Relaxed structures: NiSi

Biaxial strain was applied to NiSi in the (100) plane. Positive strain is tensile. The atoms and the rest of the lattice relaxed, so that the only stress is the imposed one.

NiSi (Pmmn), -2.4% biaxial strain in the (100) plane, relaxed in PBEsol:
{"group": "Pmmn", "origin": 2, "cell": {"a": 3.102, "b": 3.179, "c": 4.57}, "sites": [["Ni", "2a", 0.25, 0.25, 0.3455], ["Si", "2a", 0.25, 0.25, 0.844]]}

NiSi (Pmmn), -1.2% biaxial strain in the (100) plane, relaxed in PBEsol:
{"group": "Pmmn", "origin": 2, "cell": {"a": 3.024, "b": 3.218, "c": 4.626}, "sites": [["Ni", "2a", 0.25, 0.25, 0.3444], ["Si", "2a", 0.25, 0.25, 0.8435]]}

NiSi (Pmmn), +1.2% biaxial strain in the (100) plane, relaxed in PBEsol:
{"group": "Pmmn", "origin": 2, "cell": {"a": 2.904, "b": 3.296, "c": 4.739}, "sites": [["Ni", "2a", 0.25, 0.25, 0.3418], ["Si", "2a", 0.25, 0.25, 0.8413]]}

NiSi (Pmmn), +2.4% biaxial strain in the (100) plane, relaxed in PBEsol:
{"group": "Pmmn", "origin": 2, "cell": {"a": 2.851, "b": 3.335, "c": 4.795}, "sites": [["Ni", "2a", 0.25, 0.25, 0.3405], ["Si", "2a", 0.25, 0.25, 0.8403]]}

NiSi (Pmmn), +2.4% biaxial strain in the (100) plane, other dimensions held, relaxed in PBEsol:
{"group": "Pmmn", "origin": 2, "cell": {"a": 2.962, "b": 3.335, "c": 4.795}, "sites": [["Ni", "2a", 0.25, 0.25, 0.3398], ["Si", "2a", 0.25, 0.25, 0.8398]]}
